Relaxed structures: Sc2Se3

Films of Sc2Se3 with (001) faces were cut to different thicknesses. Each has the bulk's composition, and bare surfaces. The in-plane lattice was held at the bulk's, and all atoms relaxed.

The (001) surface of Sc2Se3 (Fddd), 5.7 Å film, relaxed in HSE06:
10
Lattice="6.6704 0.0018 0 -2.1958 6.2986 0 0 0 16.7746" pbc="T T F"
Se 4.593 1.477 6.468
Se -0.119 4.824 6.468
Sc 0 0 6.71
Sc 3.335 0.001 8.387
Se 1.156 1.628 8.387
Sc -1.098 3.149 8.387
Se 3.318 4.672 8.387
Sc 0 0 10.064
Se 4.593 1.477 10.307
Se -0.119 4.824 10.307

The (001) surface of Sc2Se3 (Fddd), 5.7 Å film, relaxed in PBEsol:
10
Lattice="6.5747 0 0 -2.1661 6.2076 0 0 0 16.7746" pbc="T T F"
Se 4.508 1.468 6.472
Se -0.099 4.74 6.472
Sc 0 0 6.716
Sc 3.287 0 8.387
Se 1.151 1.621 8.387
Sc -1.083 3.104 8.387
Se 3.258 4.587 8.387
Sc 0 0 10.059
Se 4.508 1.468 10.302
Se -0.099 4.74 10.302

The (001) surface of Sc2Se3 (Fddd), 5.7 Å film, relaxed in r2SCAN:
10
Lattice="6.6721 0.0003 0 -2.1978 6.2997 0 0 0 16.7746" pbc="T T F"
Se 4.591 1.479 6.466
Se -0.116 4.822 6.466
Sc 0 0 6.701
Sc 3.336 0 8.387
Se 1.153 1.624 8.387
Sc -1.099 3.15 8.387
Se 3.321 4.676 8.387
Sc 0 0 10.073
Se 4.591 1.479 10.309
Se -0.116 4.822 10.309

The (001) surface of Sc2Se3 (Fddd), 11.4 Å film, relaxed in HSE06:
20
Lattice="6.6704 0.0018 0 -2.1958 6.2986 0 0 0 22.4626" pbc="T T F"
Se 4.593 1.462 6.397
Se -0.118 4.838 6.397
Sc 0 0 6.787
Sc -1.098 3.149 8.244
Sc 3.335 0.001 8.255
Se 1.147 1.586 8.43
Se 3.328 4.715 8.43
Se 4.504 1.582 10.196
Se -0.029 4.718 10.196
Sc 0 0 10.383
Sc -1.098 3.149 12.08
Se 1.069 1.569 12.267
Se 3.406 4.732 12.267
Se 4.426 1.565 14.033
Se 0.049 4.735 14.033
Sc 0 0 14.219
Sc 2.237 3.15 14.208
Sc -1.098 3.149 15.675
Se 0.98 1.689 16.065
Se 3.495 4.611 16.065

The (001) surface of Sc2Se3 (Fddd), 11.4 Å film, relaxed in PBEsol:
20
Lattice="6.5747 0 0 -2.1661 6.2076 0 0 0 22.4626" pbc="T T F"
Se 4.511 1.455 6.445
Se -0.103 4.752 6.445
Sc 0 0 6.829
Sc 3.287 0 8.297
Sc -1.083 3.104 8.291
Se 1.141 1.587 8.462
Se 3.268 4.621 8.462
Se 4.4 1.558 10.235
Se 0.009 4.65 10.235
Sc 0 0 10.394
Sc -1.083 3.104 12.068
Se 1.092 1.546 12.228
Se 3.317 4.661 12.228
Se 4.351 1.517 14
Se 0.058 4.691 14
Sc 0 0 14.171
Sc 2.204 3.104 14.166
Sc -1.083 3.104 15.634
Se 0.98 1.649 16.018
Se 3.428 4.559 16.018

The (001) surface of Sc2Se3 (Fddd), 11.4 Å film, relaxed in r2SCAN:
20
Lattice="6.6721 0.0003 0 -2.1978 6.2997 0 0 0 22.4626" pbc="T T F"
Se 4.59 1.465 6.396
Se -0.115 4.836 6.396
Sc 0 0 6.773
Sc -1.099 3.15 8.241
Sc 3.336 0 8.254
Se 1.144 1.585 8.42
Se 3.33 4.715 8.42
Se 4.499 1.581 10.201
Se -0.025 4.719 10.201
Sc 0 0 10.386
Sc -1.099 3.15 12.076
Se 1.074 1.569 12.262
Se 3.4 4.731 12.262
Se 4.429 1.565 14.042
Se 0.045 4.735 14.042
Sc 0 0 14.222
Sc 2.237 3.15 14.208
Sc -1.099 3.15 15.69
Se 0.984 1.686 16.067
Se 3.491 4.614 16.067

The (001) surface of Sc2Se3 (Fddd), 17.1 Å film, relaxed in HSE06:
30
Lattice="6.6704 0.0018 0 -2.1958 6.2986 0 0 0 28.1505" pbc="T T F"
Se 4.591 1.462 6.362
Se -0.117 4.838 6.362
Sc 0 0 6.733
Sc 3.335 0.001 8.228
Sc -1.098 3.149 8.216
Se 1.148 1.589 8.379
Se 3.326 4.711 8.379
Se 4.511 1.585 10.165
Se -0.037 4.716 10.165
Sc 0 0 10.296
Sc -1.098 3.149 12.131
Se 1.076 1.558 12.201
Se 3.398 4.742 12.201
Sc 2.237 3.15 14.047
Sc 0 0 14.104
Se 4.484 1.619 14.075
Se -0.01 4.682 14.075
Se 1.12 1.621 15.949
Se 3.354 4.68 15.949
Sc -1.098 3.149 16.02
Sc 2.237 3.15 17.855
Se 4.443 1.633 17.985
Se 0.031 4.667 17.985
Se 1.115 1.543 19.772
Se 3.359 4.758 19.772
Sc 3.335 0.001 19.922
Sc -1.098 3.149 19.934
Sc 2.237 3.15 21.418
Se 4.301 1.668 21.788
Se 0.174 4.632 21.788

The (001) surface of Sc2Se3 (Fddd), 17.1 Å film, relaxed in PBEsol:
30
Lattice="6.5747 0 0 -2.1661 6.2076 0 0 0 28.1505" pbc="T T F"
Se 4.511 1.454 6.445
Se -0.102 4.753 6.445
Sc 0 0 6.813
Sc 3.287 0 8.307
Sc -1.083 3.104 8.3
Se 1.142 1.59 8.451
Se 3.266 4.618 8.451
Se 4.409 1.56 10.24
Se -0.001 4.647 10.24
Sc 0 0 10.347
Se 1.096 1.54 12.202
Sc -1.083 3.104 12.152
Se 3.312 4.668 12.202
Sc 0 0 14.093
Se 4.401 1.568 14.075
Sc 2.204 3.104 14.058
Se 0.008 4.64 14.075
Se 1.111 1.561 15.949
Se 3.297 4.646 15.949
Sc -1.083 3.104 15.998
Sc 2.204 3.104 17.803
Se 4.391 1.573 17.911
Se 0.018 4.634 17.911
Se 1.079 1.501 19.699
Se 3.329 4.706 19.699
Sc 3.287 0 19.844
Sc -1.083 3.104 19.851
Sc 2.204 3.104 21.337
Se 4.258 1.634 21.705
Se 0.151 4.574 21.705

The (001) surface of Sc2Se3 (Fddd), 17.1 Å film, relaxed in r2SCAN:
30
Lattice="6.6721 0.0003 0 -2.1978 6.2997 0 0 0 28.1505" pbc="T T F"
Se 4.589 1.464 6.357
Se -0.115 4.836 6.357
Sc 0 0 6.716
Sc 3.336 0 8.224
Sc -1.099 3.15 8.21
Se 1.145 1.588 8.368
Se 3.329 4.712 8.368
Se 4.507 1.583 10.166
Se -0.033 4.717 10.166
Sc 0 0 10.297
Sc -1.099 3.15 12.123
Se 1.08 1.559 12.196
Se 3.394 4.741 12.196
Sc 2.237 3.15 14.045
Sc 0 0 14.106
Se 4.484 1.617 14.075
Se -0.01 4.684 14.075
Se 1.121 1.617 15.954
Sc -1.099 3.15 16.027
Se 3.353 4.683 15.954
Sc 2.237 3.15 17.854
Se 4.445 1.627 17.984
Se 0.029 4.673 17.984
Se 1.115 1.545 19.782
Se 3.359 4.755 19.782
Sc 3.336 0 19.926
Sc -1.099 3.15 19.94
Sc 2.237 3.15 21.434
Se 4.306 1.665 21.794
Se 0.169 4.635 21.794

The (001) surface of Sc2Se3 (Fddd), 22.8 Å film, relaxed in HSE06:
40
Lattice="6.6704 0.0018 0 -2.1958 6.2986 0 0 0 33.8385" pbc="T T F"
Se 4.592 1.462 6.324
Se -0.117 4.838 6.324
Sc 0 0 6.696
Sc 3.335 0.001 8.189
Sc -1.098 3.149 8.177
Se 1.148 1.589 8.342
Se 3.327 4.712 8.342
Se 4.51 1.585 10.126
Se -0.035 4.716 10.126
Sc 0 0 10.263
Sc -1.098 3.149 12.082
Se 1.074 1.559 12.166
Se 3.4 4.742 12.166
Se 4.479 1.612 14.027
Sc 2.237 3.15 14.021
Se -0.004 4.688 14.027
Sc 0 0 14.077
Se 1.117 1.629 15.918
Sc -1.098 3.149 15.931
Se 3.357 4.671 15.918
Se 4.452 1.63 17.921
Sc 2.237 3.15 17.908
Se 0.022 4.67 17.921
Sc 3.335 0.001 19.762
Se 1.144 1.611 19.812
Sc -1.098 3.149 19.817
Se 3.331 4.689 19.812
Se 4.409 1.56 21.672
Se 0.065 4.741 21.672
Sc 2.237 3.15 21.757
Sc 3.335 0.001 23.576
Se 1.175 1.584 23.712
Se 3.3 4.717 23.712
Se 4.483 1.59 25.497
Se -0.009 4.711 25.497
Sc 0 0 25.65
Sc 2.237 3.15 25.661
Sc 3.335 0.001 27.142
Se 1.256 1.461 27.515
Se 3.218 4.839 27.515

The (001) surface of Sc2Se3 (Fddd), 22.8 Å film, relaxed in PBEsol:
40
Lattice="6.5747 0 0 -2.1661 6.2076 0 0 0 33.8385" pbc="T T F"
Se 4.51 1.455 6.447
Se -0.102 4.753 6.447
Sc 0 0 6.816
Sc 3.287 0 8.307
Sc -1.083 3.104 8.301
Se 1.142 1.59 8.453
Se 3.267 4.618 8.453
Se 4.408 1.56 10.241
Se 0.001 4.647 10.241
Sc 0 0 10.354
Sc -1.083 3.104 12.142
Se 1.094 1.541 12.204
Se 3.315 4.667 12.204
Sc 0 0 14.104
Se 4.395 1.56 14.068
Sc 2.204 3.104 14.071
Se 0.014 4.647 14.068
Sc -1.083 3.104 15.948
Se 1.108 1.572 15.953
Se 3.301 4.636 15.953
Se 4.395 1.572 17.885
Sc 2.204 3.104 17.891
Se 0.013 4.636 17.885
Sc 3.287 0 19.735
Se 1.108 1.56 19.77
Sc -1.083 3.104 19.767
Se 3.301 4.647 19.77
Se 4.381 1.541 21.635
Se 0.027 4.667 21.635
Sc 2.204 3.104 21.696
Sc 3.287 0 23.485
Se 1.121 1.56 23.597
Se 3.288 4.647 23.597
Se 4.429 1.59 25.386
Se -0.021 4.618 25.386
Sc 0 0 25.531
Sc 2.204 3.104 25.538
Sc 3.287 0 27.023
Se 1.223 1.455 27.391
Se 3.186 4.753 27.391

The (001) surface of Sc2Se3 (Fddd), 22.8 Å film, relaxed in r2SCAN:
40
Lattice="6.6721 0.0003 0 -2.1978 6.2997 0 0 0 33.8385" pbc="T T F"
Se 4.589 1.464 6.316
Se -0.115 4.836 6.316
Sc 0 0 6.677
Sc 3.336 0 8.182
Sc -1.099 3.15 8.169
Se 1.145 1.588 8.328
Se 3.329 4.712 8.328
Se 4.506 1.583 10.125
Se -0.031 4.717 10.125
Sc 0 0 10.261
Sc -1.099 3.15 12.071
Se 1.078 1.559 12.157
Se 3.396 4.741 12.157
Se 4.479 1.61 14.025
Sc 2.237 3.15 14.017
Se -0.004 4.69 14.025
Sc 0 0 14.075
Se 1.118 1.625 15.919
Sc -1.099 3.15 15.934
Se 3.357 4.675 15.919
Se 4.454 1.625 17.92
Sc 2.237 3.15 17.904
Se 0.021 4.675 17.92
Sc 3.336 0 19.763
Se 1.143 1.61 19.813
Sc -1.099 3.15 19.821
Se 3.332 4.69 19.813
Se 4.414 1.56 21.681
Se 0.06 4.74 21.681
Sc 2.237 3.15 21.767
Sc 3.336 0 23.577
Se 1.17 1.583 23.714
Se 3.305 4.717 23.714
Se 4.481 1.588 25.51
Se -0.007 4.712 25.51
Sc 0 0 25.657
Sc 2.237 3.15 25.67
Sc 3.336 0 27.161
Se 1.253 1.464 27.523
Se 3.222 4.836 27.523
